Relaxed structures: PdCuZnAl

In PdCuZnAl, every Pd atom was replaced by Ni, Ag or Au. Each began in the structure of PdCuZnAl, and the atoms and the lattice relaxed within its symmetry.

PdCuZnAl (F-43m), relaxed in LDA (VASP):
{"group": "F-43m", "cell": {"a": 5.921}, "sites": [["Al", "4d", 0.25, 0.25, 0.75], ["Cu", "4b", 0, 0, 0.5], ["Pd", "4a", 0, 0, 0], ["Zn", "4c", 0.25, 0.25, 0.25]]}

PdCuZnAl (F-43m), relaxed in mBEEF (VASP):
{"group": "F-43m", "cell": {"a": 5.98}, "sites": [["Al", "4d", 0.25, 0.25, 0.75], ["Cu", "4b", 0, 0, 0.5], ["Pd", "4a", 0, 0, 0], ["Zn", "4c", 0.25, 0.25, 0.25]]}

PdCuZnAl (F-43m), relaxed in r2SCAN+rVV10 (our DFT code):
{"group": "F-43m", "cell": {"a": 5.972}, "sites": [["Al", "4d", 0.25, 0.25, 0.75], ["Cu", "4b", 0, 0, 0.5], ["Pd", "4a", 0, 0, 0], ["Zn", "4c", 0.25, 0.25, 0.25]]}

PdCuZnAl (F-43m), relaxed in HSE06 (our DFT code):
{"group": "F-43m", "cell": {"a": 6.033}, "sites": [["Al", "4d", 0.25, 0.25, 0.75], ["Cu", "4b", 0, 0, 0.5], ["Pd", "4a", 0, 0, 0], ["Zn", "4c", 0.25, 0.25, 0.25]]}

NiCuZnAl (F-43m), relaxed in LDA (VASP):
{"group": "F-43m", "cell": {"a": 5.721}, "sites": [["Al", "4d", 0.25, 0.25, 0.75], ["Cu", "4b", 0, 0, 0.5], ["Ni", "4a", 0, 0, 0], ["Zn", "4c", 0.25, 0.25, 0.25]]}

NiCuZnAl (F-43m), relaxed in mBEEF (VASP):
{"group": "F-43m", "cell": {"a": 5.778}, "sites": [["Al", "4d", 0.25, 0.25, 0.75], ["Cu", "4b", 0, 0, 0.5], ["Ni", "4a", 0, 0, 0], ["Zn", "4c", 0.25, 0.25, 0.25]]}

NiCuZnAl (F-43m), relaxed in r2SCAN+rVV10 (our DFT code):
{"group": "F-43m", "cell": {"a": 5.771}, "sites": [["Al", "4d", 0.25, 0.25, 0.75], ["Cu", "4b", 0, 0, 0.5], ["Ni", "4a", 0, 0, 0], ["Zn", "4c", 0.25, 0.25, 0.25]]}

NiCuZnAl (F-43m), relaxed in HSE06 (our DFT code):
{"group": "F-43m", "cell": {"a": 5.83}, "sites": [["Al", "4d", 0.25, 0.25, 0.75], ["Cu", "4b", 0, 0, 0.5], ["Ni", "4a", 0, 0, 0], ["Zn", "4c", 0.25, 0.25, 0.25]]}

AgCuZnAl (F-43m), unstable to distortion according to a learned potential, relaxed in PBEsol (our DFT code):
{"group": "F-43m", "cell": {"a": 6.085}, "sites": [["Ag", "4a", 0, 0, 0], ["Al", "4d", 0.25, 0.25, 0.75], ["Cu", "4b", 0, 0, 0.5], ["Zn", "4c", 0.25, 0.25, 0.25]]}

AgCuZnAl (F-43m), unstable to distortion according to a learned potential, relaxed in LDA (VASP):
{"group": "F-43m", "cell": {"a": 6.024}, "sites": [["Ag", "4a", 0, 0, 0], ["Al", "4d", 0.25, 0.25, 0.75], ["Cu", "4b", 0, 0, 0.5], ["Zn", "4c", 0.25, 0.25, 0.25]]}

AgCuZnAl (F-43m), unstable to distortion according to a learned potential, relaxed in mBEEF (VASP):
{"group": "F-43m", "cell": {"a": 6.104}, "sites": [["Ag", "4a", 0, 0, 0], ["Al", "4d", 0.25, 0.25, 0.75], ["Cu", "4b", 0, 0, 0.5], ["Zn", "4c", 0.25, 0.25, 0.25]]}

AgCuZnAl (F-43m), unstable to distortion according to a learned potential, relaxed in r2SCAN+rVV10 (our DFT code):
{"group": "F-43m", "cell": {"a": 6.086}, "sites": [["Ag", "4a", 0, 0, 0], ["Al", "4d", 0.25, 0.25, 0.75], ["Cu", "4b", 0, 0, 0.5], ["Zn", "4c", 0.25, 0.25, 0.25]]}

AgCuZnAl (F-43m), unstable to distortion according to a learned potential, relaxed in HSE06 (our DFT code):
{"group": "F-43m", "cell": {"a": 6.167}, "sites": [["Ag", "4a", 0, 0, 0], ["Al", "4d", 0.25, 0.25, 0.75], ["Cu", "4b", 0, 0, 0.5], ["Zn", "4c", 0.25, 0.25, 0.25]]}

AuCuZnAl (F-43m), unstable to distortion according to a learned potential, relaxed in PBEsol (our DFT code):
{"group": "F-43m", "cell": {"a": 6.096}, "sites": [["Al", "4d", 0.25, 0.25, 0.75], ["Au", "4a", 0, 0, 0], ["Cu", "4b", 0, 0, 0.5], ["Zn", "4c", 0.25, 0.25, 0.25]]}

AuCuZnAl (F-43m), unstable to distortion according to a learned potential, relaxed in LDA (VASP):
{"group": "F-43m", "cell": {"a": 6.045}, "sites": [["Al", "4d", 0.25, 0.25, 0.75], ["Au", "4a", 0, 0, 0], ["Cu", "4b", 0, 0, 0.5], ["Zn", "4c", 0.25, 0.25, 0.25]]}

AuCuZnAl (F-43m), unstable to distortion according to a learned potential, relaxed in mBEEF (VASP):
{"group": "F-43m", "cell": {"a": 6.091}, "sites": [["Al", "4d", 0.25, 0.25, 0.75], ["Au", "4a", 0, 0, 0], ["Cu", "4b", 0, 0, 0.5], ["Zn", "4c", 0.25, 0.25, 0.25]]}

AuCuZnAl (F-43m), unstable to distortion according to a learned potential, relaxed in r2SCAN+rVV10 (our DFT code):
{"group": "F-43m", "cell": {"a": 6.093}, "sites": [["Al", "4d", 0.25, 0.25, 0.75], ["Au", "4a", 0, 0, 0], ["Cu", "4b", 0, 0, 0.5], ["Zn", "4c", 0.25, 0.25, 0.25]]}

AuCuZnAl (F-43m), unstable to distortion according to a learned potential, relaxed in HSE06 (our DFT code):
{"group": "F-43m", "cell": {"a": 6.158}, "sites": [["Al", "4d", 0.25, 0.25, 0.75], ["Au", "4a", 0, 0, 0], ["Cu", "4b", 0, 0, 0.5], ["Zn", "4c", 0.25, 0.25, 0.25]]}

NiCuZnAl (F-43m), held on the lattice of PdCuZnAl, spin-polarized, relaxed in r2SCAN (our DFT code):
{"group": "F-43m", "cell": {"a": 5.992}, "sites": [["Al", "4d", 0.25, 0.25, 0.75], ["Cu", "4b", 0, 0, 0.5], ["Ni", "4a", 0, 0, 0], ["Zn", "4c", 0.25, 0.25, 0.25]]}

NiCuZnAl (F-43m), held on the lattice of PdCuZnAl, spin-polarized, relaxed in PBEsol (our DFT code):
{"group": "F-43m", "cell": {"a": 5.972}, "sites": [["Al", "4d", 0.25, 0.25, 0.75], ["Cu", "4b", 0, 0, 0.5], ["Ni", "4a", 0, 0, 0], ["Zn", "4c", 0.25, 0.25, 0.25]]}

NiCuZnAl (F-43m), held on the lattice of PdCuZnAl, spin-polarized, relaxed in LDA (VASP):
{"group": "F-43m", "cell": {"a": 5.921}, "sites": [["Al", "4d", 0.25, 0.25, 0.75], ["Cu", "4b", 0, 0, 0.5], ["Ni", "4a", 0, 0, 0], ["Zn", "4c", 0.25, 0.25, 0.25]]}

NiCuZnAl (F-43m), held on the lattice of PdCuZnAl, spin-polarized, relaxed in mBEEF (VASP):
{"group": "F-43m", "cell": {"a": 5.98}, "sites": [["Al", "4d", 0.25, 0.25, 0.75], ["Cu", "4b", 0, 0, 0.5], ["Ni", "4a", 0, 0, 0], ["Zn", "4c", 0.25, 0.25, 0.25]]}

NiCuZnAl (F-43m), held on the lattice of PdCuZnAl, spin-polarized, relaxed in r2SCAN+rVV10 (our DFT code):
{"group": "F-43m", "cell": {"a": 5.972}, "sites": [["Al", "4d", 0.25, 0.25, 0.75], ["Cu", "4b", 0, 0, 0.5], ["Ni", "4a", 0, 0, 0], ["Zn", "4c", 0.25, 0.25, 0.25]]}
